Relaxed structures: Be2Zn2TeS3

In Be2Zn2TeS3, every Be atom was replaced by Mg, Cd or Hg. Each began in the structure of Be2Zn2TeS3, and the atoms and the lattice relaxed within its symmetry.

Be2Zn2TeS3 (Cm), relaxed in optPBE-vdW (VASP):
{"group": "Cm", "cell": {"a": 12.421, "b": 3.81, "c": 6.64, "beta": 99.11}, "sites": [["Be", "2a", 0.2589, 0.5, 0.2795], ["Be", "2a", 0.4958, 0, 0.4864], ["S", "2a", 0.1718, 0.5, 0.5278], ["S", "2a", 0.4325, 0.5, 0.331], ["S", "2a", 0.4366, 0, 0.7732], ["Te", "2a", 0.1953, 0, 0.0745], ["Zn", "2a", 0.2445, 0, 0.7093], ["Zn", "2a", 0.4824, 0.5, 0.9898]]}

Be2Zn2TeS3 (Cm), relaxed in r2SCAN+D4 (our DFT code):
{"group": "Cm", "cell": {"a": 12.272, "b": 3.758, "c": 6.538, "beta": 99.26}, "sites": [["Be", "2a", 0.2586, 0.5, 0.2785], ["Be", "2a", 0.4962, 0, 0.4867], ["S", "2a", 0.1728, 0.5, 0.5301], ["S", "2a", 0.4331, 0.5, 0.3294], ["S", "2a", 0.4363, 0, 0.7754], ["Te", "2a", 0.1941, 0, 0.0725], ["Zn", "2a", 0.2452, 0, 0.709], ["Zn", "2a", 0.4815, 0.5, 0.9899]]}

Be2Zn2TeS3 (Cm), relaxed in HSE06 (our DFT code):
{"group": "Cm", "cell": {"a": 12.316, "b": 3.776, "c": 6.579, "beta": 99.11}, "sites": [["Be", "2a", 0.2586, 0.5, 0.2786], ["Be", "2a", 0.4957, 0, 0.4865], ["S", "2a", 0.172, 0.5, 0.5284], ["S", "2a", 0.4326, 0.5, 0.3307], ["S", "2a", 0.4367, 0, 0.7742], ["Te", "2a", 0.1952, 0, 0.0744], ["Zn", "2a", 0.2449, 0, 0.7086], ["Zn", "2a", 0.482, 0.5, 0.9901]]}

Mg2Zn2TeS3 (Cm), relaxed in r2SCAN (our DFT code):
{"group": "Cm", "cell": {"a": 13.52, "b": 4.02, "c": 6.985, "beta": 100.49}, "sites": [["Mg", "2a", 0.2413, 0, 0.7315], ["Mg", "2a", 0.4967, 0, 0.5048], ["S", "2a", 0.0592, 0, 0.6971], ["S", "2a", 0.074, 0.5, 0.2006], ["S", "2a", 0.3106, 0, 0.4373], ["Te", "2a", 0.3266, 0.5, 0.9622], ["Zn", "2a", 0.0237, 0, 0.0191], ["Zn", "2a", 0.25, 0.5, 0.276]]}

Mg2Zn2TeS3 (Cm), relaxed in PBEsol (our DFT code):
{"group": "Cm", "cell": {"a": 13.478, "b": 3.992, "c": 6.952, "beta": 100.49}, "sites": [["Mg", "2a", 0.2411, 0, 0.7317], ["Mg", "2a", 0.4963, 0, 0.5037], ["S", "2a", 0.0587, 0, 0.6983], ["S", "2a", 0.0744, 0.5, 0.1994], ["S", "2a", 0.31, 0, 0.436], ["Te", "2a", 0.3278, 0.5, 0.964], ["Zn", "2a", 0.0243, 0, 0.0195], ["Zn", "2a", 0.2498, 0.5, 0.276]]}

Mg2Zn2TeS3 (Cm), relaxed in r2SCAN+D4 (our DFT code):
{"group": "Cm", "cell": {"a": 13.476, "b": 4.004, "c": 6.957, "beta": 100.52}, "sites": [["Mg", "2a", 0.2411, 0, 0.7313], ["Mg", "2a", 0.4967, 0, 0.5046], ["S", "2a", 0.059, 0, 0.6969], ["S", "2a", 0.074, 0.5, 0.2008], ["S", "2a", 0.3107, 0, 0.4374], ["Te", "2a", 0.3267, 0.5, 0.9621], ["Zn", "2a", 0.0239, 0, 0.0192], ["Zn", "2a", 0.2501, 0.5, 0.2763]]}

Mg2Zn2TeS3 (Cm), relaxed in HSE06 (our DFT code):
{"group": "Cm", "cell": {"a": 13.55, "b": 4.032, "c": 7.007, "beta": 100.43}, "sites": [["Mg", "2a", 0.2415, 0, 0.731], ["Mg", "2a", 0.4971, 0, 0.5056], ["S", "2a", 0.0595, 0, 0.6962], ["S", "2a", 0.0735, 0.5, 0.2015], ["S", "2a", 0.3114, 0, 0.4382], ["Te", "2a", 0.3259, 0.5, 0.9609], ["Zn", "2a", 0.0233, 0, 0.0187], ["Zn", "2a", 0.2501, 0.5, 0.2765]]}

Cd2Zn2TeS3 (Cm), relaxed in r2SCAN (our DFT code):
{"group": "Cm", "cell": {"a": 13.742, "b": 4.072, "c": 7.113, "beta": 100.6}, "sites": [["Cd", "2a", 0.2446, 0, 0.7395], ["Cd", "2a", 0.4949, 0, 0.4988], ["S", "2a", 0.0582, 0, 0.705], ["S", "2a", 0.0753, 0.5, 0.1923], ["S", "2a", 0.3052, 0, 0.4273], ["Te", "2a", 0.3309, 0.5, 0.9729], ["Zn", "2a", 0.0251, 0, 0.0192], ["Zn", "2a", 0.248, 0.5, 0.2736]]}

Cd2Zn2TeS3 (Cm), relaxed in PBEsol (our DFT code):
{"group": "Cm", "cell": {"a": 13.622, "b": 4.038, "c": 7.056, "beta": 100.5}, "sites": [["Cd", "2a", 0.2446, 0, 0.7387], ["Cd", "2a", 0.4952, 0, 0.4994], ["S", "2a", 0.0583, 0, 0.7046], ["S", "2a", 0.0748, 0.5, 0.1927], ["S", "2a", 0.3057, 0, 0.4271], ["Te", "2a", 0.3307, 0.5, 0.9725], ["Zn", "2a", 0.0251, 0, 0.0194], ["Zn", "2a", 0.2478, 0.5, 0.2742]]}

Cd2Zn2TeS3 (Cm), relaxed in r2SCAN+D4 (our DFT code):
{"group": "Cm", "cell": {"a": 13.693, "b": 4.055, "c": 7.083, "beta": 100.63}, "sites": [["Cd", "2a", 0.2443, 0, 0.7395], ["Cd", "2a", 0.4948, 0, 0.4981], ["S", "2a", 0.058, 0, 0.7048], ["S", "2a", 0.0754, 0.5, 0.1923], ["S", "2a", 0.3052, 0, 0.4274], ["Te", "2a", 0.3312, 0.5, 0.9732], ["Zn", "2a", 0.0253, 0, 0.0194], ["Zn", "2a", 0.248, 0.5, 0.2739]]}

Cd2Zn2TeS3 (Cm), relaxed in HSE06 (our DFT code):
{"group": "Cm", "cell": {"a": 13.775, "b": 4.091, "c": 7.138, "beta": 100.5}, "sites": [["Cd", "2a", 0.2451, 0, 0.7392], ["Cd", "2a", 0.4954, 0, 0.5005], ["S", "2a", 0.0588, 0, 0.7038], ["S", "2a", 0.0746, 0.5, 0.1932], ["S", "2a", 0.306, 0, 0.4281], ["Te", "2a", 0.33, 0.5, 0.9712], ["Zn", "2a", 0.0245, 0, 0.0187], ["Zn", "2a", 0.2478, 0.5, 0.2739]]}

Hg2Zn2TeS3 (Cm), relaxed in r2SCAN (our DFT code):
{"group": "Cm", "cell": {"a": 13.797, "b": 4.081, "c": 7.131, "beta": 100.41}, "sites": [["Hg", "2a", 0.2454, 0, 0.7441], ["Hg", "2a", 0.4928, 0, 0.4956], ["S", "2a", 0.0586, 0, 0.7056], ["S", "2a", 0.076, 0.5, 0.189], ["S", "2a", 0.3032, 0, 0.4252], ["Te", "2a", 0.3327, 0.5, 0.9763], ["Zn", "2a", 0.0263, 0, 0.0186], ["Zn", "2a", 0.2472, 0.5, 0.2742]]}

Hg2Zn2TeS3 (Cm), relaxed in PBEsol (our DFT code):
{"group": "Cm", "cell": {"a": 13.68, "b": 4.051, "c": 7.072, "beta": 100.37}, "sites": [["Hg", "2a", 0.2453, 0, 0.7429], ["Hg", "2a", 0.4933, 0, 0.4958], ["S", "2a", 0.0586, 0, 0.7048], ["S", "2a", 0.0753, 0.5, 0.1897], ["S", "2a", 0.3039, 0, 0.4255], ["Te", "2a", 0.3324, 0.5, 0.9762], ["Zn", "2a", 0.0262, 0, 0.0186], ["Zn", "2a", 0.2471, 0.5, 0.275]]}

Hg2Zn2TeS3 (Cm), relaxed in optPBE-vdW (VASP):
{"group": "Cm", "cell": {"a": 14.018, "b": 4.146, "c": 7.256, "beta": 100.3}, "sites": [["Hg", "2a", 0.2465, 0, 0.7443], ["Hg", "2a", 0.4926, 0, 0.4972], ["S", "2a", 0.0588, 0, 0.7067], ["S", "2a", 0.0757, 0.5, 0.1886], ["S", "2a", 0.3027, 0, 0.4236], ["Te", "2a", 0.3329, 0.5, 0.9767], ["Zn", "2a", 0.0263, 0, 0.0187], ["Zn", "2a", 0.2466, 0.5, 0.273]]}

Hg2Zn2TeS3 (Cm), relaxed in r2SCAN+D4 (our DFT code):
{"group": "Cm", "cell": {"a": 13.748, "b": 4.063, "c": 7.1, "beta": 100.42}, "sites": [["Hg", "2a", 0.2449, 0, 0.7445], ["Hg", "2a", 0.4926, 0, 0.4941], ["S", "2a", 0.0582, 0, 0.7052], ["S", "2a", 0.0761, 0.5, 0.1889], ["S", "2a", 0.3032, 0, 0.4258], ["Te", "2a", 0.333, 0.5, 0.9769], ["Zn", "2a", 0.0265, 0, 0.0186], ["Zn", "2a", 0.2475, 0.5, 0.2748]]}

Hg2Zn2TeS3 (Cm), relaxed in HSE06 (our DFT code):
{"group": "Cm", "cell": {"a": 13.795, "b": 4.111, "c": 7.137, "beta": 100.45}, "sites": [["Hg", "2a", 0.2466, 0, 0.744], ["Hg", "2a", 0.4938, 0, 0.4984], ["S", "2a", 0.0591, 0, 0.7032], ["S", "2a", 0.0747, 0.5, 0.1904], ["S", "2a", 0.3046, 0, 0.4263], ["Te", "2a", 0.3309, 0.5, 0.9737], ["Zn", "2a", 0.0252, 0, 0.0177], ["Zn", "2a", 0.2472, 0.5, 0.275]]}
